Relaxed structures: Pt3GeSi

In Pt3GeSi, one Ge atom in 6 was replaced by Sn or Sb. All runs used one cell of 30 atoms, in which the atoms and the lattice relaxed.

Pt3GeSi (Cmcm), relaxed in PBE (VASP):
{"group": "Cmcm", "cell": {"a": 3.273, "b": 12.396, "c": 7.811}, "sites": [["Ge", "4c", 0, 0.2425, 0.25], ["Pt", "4c", 0, 0.0326, 0.25], ["Pt", "8f", 0, 0.1542, 0.5505], ["Si", "4b", 0, 0.5, 0]]}

Pt3GeSi (Cmcm), relaxed in PBEsol (CP2K):
{"group": "Cmcm", "cell": {"a": 3.256, "b": 12.227, "c": 7.776}, "sites": [["Ge", "4c", 0, 0.2424, 0.25], ["Pt", "4c", 0, 0.0316, 0.25], ["Pt", "8f", 0, 0.1547, 0.5499], ["Si", "4b", 0, 0.5, 0]]}

Sn substituting for Ge in Pt3GeSi (Cmcm), 1 in 6, relaxed in PBE (VASP):
{"group": "Amm2", "cell": {"a": 7.881, "b": 9.793, "c": 12.477}, "sites": [["Ge", "2a", 0, 0, 0.5754], ["Ge", "4d", 0, 0.1709, 0.0764], ["Ge", "4e", 0.5, 0.162, 0.5936], ["Pt", "2a", 0, 0, 0.3667], ["Pt", "2b", 0.5, 0, 0.303], ["Pt", "4c", 0.1945, 0, 0.179], ["Pt", "4c", 0.2989, 0, 0.4871], ["Pt", "4d", 0, 0.1658, 0.8637], ["Pt", "4e", 0.5, 0.1644, 0.8039], ["Pt", "8f", 0.201, 0.1621, 0.6815], ["Pt", "8f", 0.2927, 0.183, 0.9858], ["Si", "4c", 0.2493, 0, 0.8411], ["Si", "8f", 0.2492, 0.1648, 0.3284], ["Sn", "2b", 0.5, 0, 0.0829]]}

Sn substituting for Ge in Pt3GeSi (Cmcm), 1 in 6, relaxed in PBEsol (CP2K):
{"group": "Amm2", "cell": {"a": 7.866, "b": 9.71, "c": 12.314}, "sites": [["Ge", "2a", 0, 0, 0.5735], ["Ge", "4d", 0, 0.1725, 0.077], ["Ge", "4e", 0.5, 0.1604, 0.5949], ["Pt", "2a", 0, 0, 0.3642], ["Pt", "2b", 0.5, 0, 0.3032], ["Pt", "4c", 0.1952, 0, 0.1773], ["Pt", "4c", 0.2977, 0, 0.4861], ["Pt", "4d", 0, 0.1682, 0.8634], ["Pt", "4e", 0.5, 0.1627, 0.8057], ["Pt", "8f", 0.2016, 0.1591, 0.6819], ["Pt", "8f", 0.2914, 0.1867, 0.9868], ["Si", "4c", 0.2471, 0, 0.8444], ["Si", "8f", 0.2501, 0.165, 0.3265], ["Sn", "2b", 0.5, 0, 0.0809]]}

Sb substituting for Ge in Pt3GeSi (Cmcm), 1 in 6, relaxed in PBE (VASP):
{"group": "Amm2", "cell": {"a": 7.832, "b": 9.902, "c": 12.469}, "sites": [["Ge", "2a", 0, 0, 0.5756], ["Ge", "4d", 0, 0.1702, 0.0767], ["Ge", "4e", 0.5, 0.1602, 0.5933], ["Pt", "2a", 0, 0, 0.3669], ["Pt", "2b", 0.5, 0, 0.3027], ["Pt", "4c", 0.1941, 0, 0.18], ["Pt", "4c", 0.2996, 0, 0.4868], ["Pt", "4d", 0, 0.1631, 0.8642], ["Pt", "4e", 0.5, 0.1654, 0.8029], ["Pt", "8f", 0.1997, 0.1631, 0.6806], ["Pt", "8f", 0.2949, 0.1809, 0.9863], ["Sb", "2b", 0.5, 0, 0.0839], ["Si", "4c", 0.2497, 0, 0.8384], ["Si", "8f", 0.2482, 0.166, 0.3296]]}

Sb substituting for Ge in Pt3GeSi (Cmcm), 1 in 6, relaxed in r2SCAN (VASP):
{"group": "Amm2", "cell": {"a": 7.745, "b": 9.871, "c": 12.381}, "sites": [["Ge", "2a", 0, 0, 0.576], ["Ge", "4d", 0, 0.1696, 0.0763], ["Ge", "4e", 0.5, 0.1606, 0.5932], ["Pt", "2a", 0, 0, 0.3683], ["Pt", "2b", 0.5, 0, 0.3024], ["Pt", "4c", 0.1933, 0, 0.1801], ["Pt", "4c", 0.3007, 0, 0.4878], ["Pt", "4d", 0, 0.1621, 0.8648], ["Pt", "4e", 0.5, 0.1663, 0.8017], ["Pt", "8f", 0.1986, 0.1636, 0.68], ["Pt", "8f", 0.2959, 0.1807, 0.9865], ["Sb", "2b", 0.5, 0, 0.0843], ["Si", "4c", 0.2503, 0, 0.8374], ["Si", "8f", 0.248, 0.1659, 0.33]]}

Sb substituting for Ge in Pt3GeSi (Cmcm), 1 in 6, relaxed in PBEsol (CP2K):
{"group": "Amm2", "cell": {"a": 7.829, "b": 9.799, "c": 12.308}, "sites": [["Ge", "2a", 0, 0, 0.5744], ["Ge", "4d", 0, 0.1717, 0.077], ["Ge", "4e", 0.5, 0.1595, 0.5942], ["Pt", "2a", 0, 0, 0.3651], ["Pt", "2b", 0.5, 0, 0.3033], ["Pt", "4c", 0.1944, 0, 0.1787], ["Pt", "4c", 0.2984, 0, 0.4864], ["Pt", "4d", 0, 0.1655, 0.8635], ["Pt", "4e", 0.5, 0.1648, 0.8046], ["Pt", "8f", 0.2008, 0.1607, 0.681], ["Pt", "8f", 0.2928, 0.1837, 0.9867], ["Sb", "2b", 0.5, 0, 0.0826], ["Si", "4c", 0.2485, 0, 0.8411], ["Si", "8f", 0.2488, 0.1658, 0.3282]]}
